Relaxed structures: Mo3Al

A uniaxial stress strained Mo3Al along [111]. Positive strain is tensile. The atoms and the rest of the lattice relaxed, so that the only stress is the imposed one.

Mo3Al (Pm-3n), relaxed in SG4 (VASP):
{"group": "Pm-3n", "cell": {"a": 4.924}, "sites": [["Al", "2a", 0, 0, 0], ["Mo", "6c", 0, 0.5, 0.25]]}

Mo3Al (Pm-3n), -2% uniaxial strain along [111], relaxed in r2SCAN (VASP):
{"group": "R-3c", "cell": {"a": 7.044, "c": 8.403}, "sites": [["Al", "6b", 0, 0, 0], ["Mo", "18e", 0, 0.2506, 0.25]]}

Mo3Al (Pm-3n), -2% uniaxial strain along [111], relaxed in PBEsol (VASP):
{"group": "R-3c", "cell": {"a": 7.005, "c": 8.356}, "sites": [["Al", "6b", 0, 0, 0], ["Mo", "18e", 0, 0.2506, 0.25]]}

Mo3Al (Pm-3n), -2% uniaxial strain along [111], relaxed in SG4 (VASP):
{"group": "R-3c", "cell": {"a": 7.006, "c": 8.357}, "sites": [["Al", "6b", 0, 0, 0], ["Mo", "18e", 0, 0.2506, 0.25]]}

Mo3Al (Pm-3n), -1% uniaxial strain along [111], relaxed in r2SCAN (VASP):
{"group": "R-3c", "cell": {"a": 7.022, "c": 8.488}, "sites": [["Al", "6b", 0, 0, 0], ["Mo", "18e", 0, 0.2503, 0.25]]}

Mo3Al (Pm-3n), -1% uniaxial strain along [111], relaxed in PBEsol (VASP):
{"group": "R-3c", "cell": {"a": 6.983, "c": 8.442}, "sites": [["Al", "6b", 0, 0, 0], ["Mo", "18e", 0, 0.2503, 0.25]]}

Mo3Al (Pm-3n), -1% uniaxial strain along [111], relaxed in SG4 (VASP):
{"group": "R-3c", "cell": {"a": 6.984, "c": 8.443}, "sites": [["Al", "6b", 0, 0, 0], ["Mo", "18e", 0, 0.2503, 0.25]]}

Mo3Al (Pm-3n), +1% uniaxial strain along [111], relaxed in r2SCAN (VASP):
{"group": "R-3c", "cell": {"a": 6.98, "c": 8.66}, "sites": [["Al", "6b", 0, 0, 0], ["Mo", "18e", 0, 0.2497, 0.25]]}

Mo3Al (Pm-3n), +1% uniaxial strain along [111], relaxed in PBEsol (VASP):
{"group": "R-3c", "cell": {"a": 6.942, "c": 8.612}, "sites": [["Al", "6b", 0, 0, 0], ["Mo", "18e", 0, 0.2497, 0.25]]}

Mo3Al (Pm-3n), +1% uniaxial strain along [111], relaxed in SG4 (VASP):
{"group": "R-3c", "cell": {"a": 6.943, "c": 8.613}, "sites": [["Al", "6b", 0, 0, 0], ["Mo", "18e", 0, 0.2497, 0.25]]}

Mo3Al (Pm-3n), +2% uniaxial strain along [111], relaxed in r2SCAN (VASP):
{"group": "R-3c", "cell": {"a": 6.961, "c": 8.746}, "sites": [["Al", "6b", 0, 0, 0], ["Mo", "18e", 0, 0.2494, 0.25]]}

Mo3Al (Pm-3n), +2% uniaxial strain along [111], relaxed in PBEsol (VASP):
{"group": "R-3c", "cell": {"a": 6.922, "c": 8.697}, "sites": [["Al", "6b", 0, 0, 0], ["Mo", "18e", 0, 0.2494, 0.25]]}

Mo3Al (Pm-3n), +2% uniaxial strain along [111], relaxed in SG4 (VASP):
{"group": "R-3c", "cell": {"a": 6.923, "c": 8.699}, "sites": [["Al", "6b", 0, 0, 0], ["Mo", "18e", 0, 0.2494, 0.25]]}

Mo3Al (Pm-3n), +2% uniaxial strain along [111], relaxed in LDA (SIESTA):
{"group": "R-3c", "cell": {"a": 6.896, "c": 8.665}, "sites": [["Al", "6b", 0, 0, 0], ["Mo", "18e", 0, 0.2494, 0.25]]}

Mo3Al (Pm-3n), +2% uniaxial strain along [111], other dimensions held, relaxed in r2SCAN (VASP):
{"group": "R-3c", "cell": {"a": 7.001, "c": 8.746}, "sites": [["Al", "6b", 0, 0, 0], ["Mo", "18e", 0, 0.2495, 0.25]]}

Mo3Al (Pm-3n), +2% uniaxial strain along [111], other dimensions held, relaxed in PBEsol (VASP):
{"group": "R-3c", "cell": {"a": 6.962, "c": 8.697}, "sites": [["Al", "6b", 0, 0, 0], ["Mo", "18e", 0, 0.2495, 0.25]]}

Mo3Al (Pm-3n), +2% uniaxial strain along [111], other dimensions held, relaxed in SG4 (VASP):
{"group": "R-3c", "cell": {"a": 6.963, "c": 8.699}, "sites": [["Al", "6b", 0, 0, 0], ["Mo", "18e", 0, 0.2495, 0.25]]}
